Relaxed structures: Au3In

Films of Au3In with (001) faces were cut to different thicknesses. Each has the bulk's composition, and bare surfaces. The in-plane lattice was held at the bulk's, and all atoms relaxed.

The (001) surface of Au3In (Pmmn), 5.1 Å film, relaxed in r2SCAN:
8
Lattice="4.7259 0 0 0 6.0243 0 0 0 16.4557" pbc="T T F"
Au 0 1.531 6.819
Au 0 4.493 6.819
In 2.363 0 6.926
Au 2.363 3.012 6.874
In 0 3.012 9.53
Au 0 0 9.582
Au 2.363 1.481 9.636
Au 2.363 4.543 9.636

The (001) surface of Au3In (Pmmn), 5.1 Å film, relaxed in PBEsol:
8
Lattice="4.7133 0 0 0 5.9248 0 0 0 16.4557" pbc="T T F"
In 2.357 0 6.933
Au 0 1.506 6.864
Au 2.357 2.962 6.928
Au 0 4.418 6.864
Au 0 0 9.528
In 0 2.962 9.523
Au 2.357 1.456 9.592
Au 2.357 4.469 9.592

The (001) surface of Au3In (Pmmn), 10.3 Å film, relaxed in r2SCAN:
16
Lattice="4.7259 0 0 0 6.0243 0 0 0 21.5846" pbc="T T F"
In 2.363 0 6.618
Au 0 1.529 6.641
Au 0 4.496 6.641
Au 2.363 3.012 6.658
Au 2.363 1.519 9.299
Au 2.363 4.506 9.299
Au 0 0 9.391
In 0 3.012 9.727
In 2.363 0 11.857
Au 2.363 3.012 12.193
Au 0 1.494 12.286
Au 0 4.531 12.286
Au 0 0 14.927
Au 2.363 1.484 14.944
Au 2.363 4.541 14.944
In 0 3.012 14.966

The (001) surface of Au3In (Pmmn), 10.3 Å film, relaxed in PBEsol:
16
Lattice="4.7133 0 0 0 5.9248 0 0 0 21.5846" pbc="T T F"
In 2.357 0 6.674
Au 2.357 2.962 6.747
Au 0 1.506 7.024
Au 0 4.419 7.024
Au 2.357 1.491 9.276
Au 2.357 4.434 9.276
Au 0 0 9.612
In 0 2.962 9.809
In 2.357 0 11.776
Au 2.357 2.962 11.972
Au 0 1.471 12.309
Au 0 4.454 12.309
Au 2.357 1.457 14.56
Au 2.357 4.468 14.56
Au 0 0 14.838
In 0 2.962 14.91

The (001) surface of Au3In (Pmmn), 15.4 Å film, relaxed in r2SCAN:
24
Lattice="4.7259 0 0 0 6.0243 0 0 0 26.7135" pbc="T T F"
In 2.363 0 6.545
Au 2.363 3.012 6.656
Au 0 1.499 7.043
Au 0 4.525 7.043
Au 2.363 1.494 9.138
Au 2.363 4.531 9.138
Au 0 0 9.812
In 0 3.012 9.821
In 2.363 0 11.684
Au 2.363 3.012 11.687
Au 0 1.495 12.45
Au 0 4.529 12.45
Au 2.363 1.517 14.263
Au 2.363 4.507 14.263
Au 0 0 15.026
In 0 3.012 15.029
In 2.363 0 16.892
Au 2.363 3.012 16.902
Au 0 1.519 17.575
Au 0 4.506 17.575
Au 2.363 1.513 19.671
Au 2.363 4.511 19.671
Au 0 0 20.057
In 0 3.012 20.168

The (001) surface of Au3In (Pmmn), 15.4 Å film, relaxed in PBEsol:
24
Lattice="4.7133 0 0 0 5.9248 0 0 0 26.7135" pbc="T T F"
In 2.357 0 6.585
Au 2.357 2.962 6.706
Au 0 1.479 7.235
Au 0 4.446 7.235
Au 2.357 1.472 9.161
Au 2.357 4.453 9.161
Au 0 0 9.866
In 0 2.962 9.89
In 2.357 0 11.695
Au 2.357 2.962 11.698
Au 0 1.468 12.468
Au 0 4.457 12.468
Au 2.357 1.494 14.246
Au 2.357 4.431 14.246
Au 0 0 15.015
In 0 2.962 15.019
In 2.357 0 16.824
Au 2.357 2.962 16.848
Au 0 1.491 17.553
Au 0 4.434 17.553
Au 2.357 1.484 19.478
Au 2.357 4.441 19.478
Au 0 0 20.008
In 0 2.962 20.129

The (001) surface of Au3In (Pmmn), 20.5 Å film, relaxed in r2SCAN:
32
Lattice="4.7259 0 0 0 6.0243 0 0 0 31.8423" pbc="T T F"
In 2.363 0 6.567
Au 2.363 3.012 6.67
Au 0 1.504 7.066
Au 0 4.52 7.066
Au 2.363 1.49 9.149
Au 2.363 4.534 9.149
Au 0 0 9.837
In 0 3.012 9.817
In 2.363 0 11.677
Au 2.363 3.012 11.672
Au 0 1.488 12.466
Au 0 4.536 12.466
Au 2.363 1.506 14.215
Au 2.363 4.518 14.215
In 0 3.012 15.02
Au 0 0 15.094
Au 2.363 3.012 16.748
In 2.363 0 16.822
Au 0 1.506 17.628
Au 0 4.519 17.628
Au 2.363 1.524 19.376
Au 2.363 4.5 19.376
Au 0 0 20.17
In 0 3.012 20.165
In 2.363 0 22.026
Au 2.363 3.012 22.005
Au 0 1.522 22.693
Au 0 4.502 22.693
Au 2.363 1.508 24.776
Au 2.363 4.516 24.776
Au 0 0 25.173
In 0 3.012 25.275

The (001) surface of Au3In (Pmmn), 20.5 Å film, relaxed in PBEsol:
32
Lattice="4.7133 0 0 0 5.9248 0 0 0 31.8423" pbc="T T F"
In 2.357 0 6.624
Au 2.357 2.962 6.733
Au 0 1.485 7.256
Au 0 4.44 7.256
Au 2.357 1.472 9.187
Au 2.357 4.453 9.187
Au 0 0 9.891
In 0 2.962 9.916
In 2.357 0 11.699
Au 2.357 2.962 11.712
Au 0 1.461 12.497
Au 0 4.464 12.497
Au 2.357 1.486 14.234
Au 2.357 4.439 14.234
In 0 2.962 15.035
Au 0 0 15.076
In 2.357 0 16.808
Au 2.357 2.962 16.767
Au 0 1.477 17.608
Au 0 4.448 17.608
Au 2.357 1.501 19.345
Au 2.357 4.424 19.345
Au 0 0 20.131
In 0 2.962 20.144
In 2.357 0 21.926
Au 2.357 2.962 21.951
Au 0 1.49 22.656
Au 0 4.435 22.656
Au 2.357 1.477 24.586
Au 2.357 4.447 24.586
Au 0 0 25.109
In 0 2.962 25.218
